Relaxed structures: HfZr3O8

One point defect at a time was put into HfZr3O8: O vacancy (site 2 of 6); O vacancy (site 6 of 6); Hf-on-Zr antisite (site 1 of 2). The perfect cell has 24 atoms. Its lattice was held, and the atoms relaxed.

HfZr3O8 (Amm2), relaxed in r2SCAN (VASP):
{"group": "Amm2", "cell": {"a": 3.594, "b": 7.183, "c": 10.426}, "sites": [["Hf", "2a", 0, 0, 0.0008], ["O", "2b", 0.5, 0, 0.0967], ["O", "2b", 0.5, 0, 0.3491], ["O", "2b", 0.5, 0, 0.5994], ["O", "2b", 0.5, 0, 0.8495], ["O", "4d", 0, 0.2472, 0.1507], ["O", "4d", 0, 0.248, 0.9019], ["Zr", "2a", 0, 0, 0.4994], ["Zr", "4e", 0.5, 0.2495, 0.75]]}

A neutral O vacancy (site 2 of 6) in HfZr3O8 (Amm2), 24-atom cell, relaxed in r2SCAN (VASP):
23
Lattice="0 7.1834 0 7.1875 0 0 -3.5937 3.5917 -5.2131" pbc="T T T"
Hf 0.018 3.592 -5.194
Hf 3.576 3.592 -5.194
O 0.013 5.364 -4.19
O 3.581 5.364 -4.19
O 0.013 9.003 -4.19
O 3.581 9.003 -4.19
O 1.797 3.592 -3.661
O 1.797 7.183 -3.657
O -1.797 3.592 -3.58
O -1.797 7.183 -3.643
Zr 1.797 1.82 -2.594
Zr -1.797 5.408 -2.625
Zr 1.797 5.363 -2.594
Zr -1.797 8.959 -2.625
O -0.024 1.858 -1.565
O 3.618 1.858 -1.565
O -0.024 5.325 -1.565
O 3.618 5.325 -1.565
O 1.797 3.592 -1.047
O 1.797 7.183 -0.999
O 5.391 7.183 -1.018
Zr 3.643 3.592 -0.025
Zr 7.138 3.592 -0.025

A neutral O vacancy (site 2 of 6) in HfZr3O8 (Amm2), 24-atom cell, relaxed in PBEsol (Quantum ESPRESSO):
23
Lattice="0 7.1585 0 7.1602 0 0 -3.5801 3.5793 -5.1692" pbc="T T T"
Hf 0.018 3.579 -5.151
Hf 3.562 3.579 -5.151
O 0.013 5.353 -4.131
O 3.567 5.353 -4.131
O 0.013 8.964 -4.131
O 3.567 8.964 -4.131
O 1.79 7.159 -3.65
O -1.79 3.579 -3.567
O 1.79 3.579 -3.649
O -1.79 7.159 -3.635
Zr 1.79 1.812 -2.574
Zr 1.79 5.347 -2.574
Zr -1.79 5.391 -2.603
Zr -1.79 8.926 -2.603
O -0.024 1.857 -1.535
O 3.604 1.857 -1.535
O -0.024 5.302 -1.535
O 3.604 5.302 -1.535
O 1.79 3.579 -1.053
O 1.79 7.159 -1.026
O 5.37 7.159 -1.043
Zr 3.626 3.579 -0.022
Zr 7.115 3.579 -0.022

A neutral O vacancy (site 6 of 6) in HfZr3O8 (Amm2), 24-atom cell, relaxed in r2SCAN (VASP):
23
Lattice="0 7.1834 0 7.1875 0 0 -3.5937 3.5917 -5.2131" pbc="T T T"
Zr -0.013 7.183 -5.182
Zr 3.607 7.183 -5.182
O -0.015 5.38 -4.19
O 3.608 5.38 -4.19
O -0.015 8.987 -4.19
O 3.608 8.987 -4.19
O -1.797 3.592 -3.676
O 1.797 3.592 -3.633
O -1.797 7.183 -3.641
O 1.797 7.183 -3.602
Zr 1.797 1.809 -2.616
Zr 1.797 5.374 -2.616
Zr 5.391 5.399 -2.594
Zr 5.391 8.968 -2.594
O 0.019 1.7 -1.564
O 3.574 1.7 -1.564
O 0.019 5.484 -1.564
O 3.574 5.484 -1.564
O 1.797 3.592 -1.034
O 5.391 3.592 -1.043
O 5.391 7.183 -1.001
Hf 0.045 7.183 -0.035
Hf 3.549 7.183 -0.035

A neutral O vacancy (site 6 of 6) in HfZr3O8 (Amm2), 24-atom cell, relaxed in PBEsol (Quantum ESPRESSO):
23
Lattice="0 7.1585 0 7.1602 0 0 -3.5801 3.5793 -5.1692" pbc="T T T"
Zr -0.015 7.159 -5.141
Zr 3.596 7.159 -5.141
O -0.016 5.369 -4.131
O 3.596 5.369 -4.131
O -0.016 8.948 -4.131
O 3.596 8.948 -4.131
O -1.79 3.579 -3.664
O 1.79 3.579 -3.635
O -1.79 7.159 -3.635
O 1.79 7.159 -3.578
Zr 1.79 1.804 -2.596
Zr 1.79 5.354 -2.596
Zr 5.37 5.385 -2.573
Zr 5.37 8.932 -2.573
O 0.021 1.703 -1.534
O 3.559 1.703 -1.534
O 0.021 5.456 -1.534
O 3.559 5.456 -1.534
O 1.79 3.579 -1.048
O 5.37 3.579 -1.046
O 5.37 7.159 -1.032
Hf 0.046 7.159 -0.033
Hf 3.534 7.159 -0.033

A neutral Hf-on-Zr antisite (site 1 of 2) in HfZr3O8 (Amm2), 24-atom cell, relaxed in r2SCAN (VASP):
24
Lattice="0 7.1834 0 7.1875 0 0 -3.5937 3.5917 -5.2131" pbc="T T T"
Zr 0.002 7.186 -5.206
Zr 3.592 7.186 -5.206
O -0.019 5.374 -4.193
O 3.613 5.374 -4.193
O 0.002 8.993 -4.19
O 3.592 8.993 -4.19
O -1.797 3.572 -3.629
O 1.797 3.598 -3.643
O -1.797 7.203 -3.625
O 1.797 7.177 -3.639
Hf -1.797 1.799 -2.606
Zr 1.797 1.799 -2.6
Zr -1.797 5.384 -2.613
Zr 1.797 5.384 -2.606
O -0.02 1.776 -1.586
O 3.613 1.776 -1.586
O 0.006 5.407 -1.571
O 3.588 5.407 -1.571
O 1.797 3.573 -1.034
O 5.391 3.592 -1.037
O 1.797 7.203 -1.006
O 5.391 7.181 -1.008
Hf -0.002 7.182 -0.008
Hf 3.595 7.182 -0.008
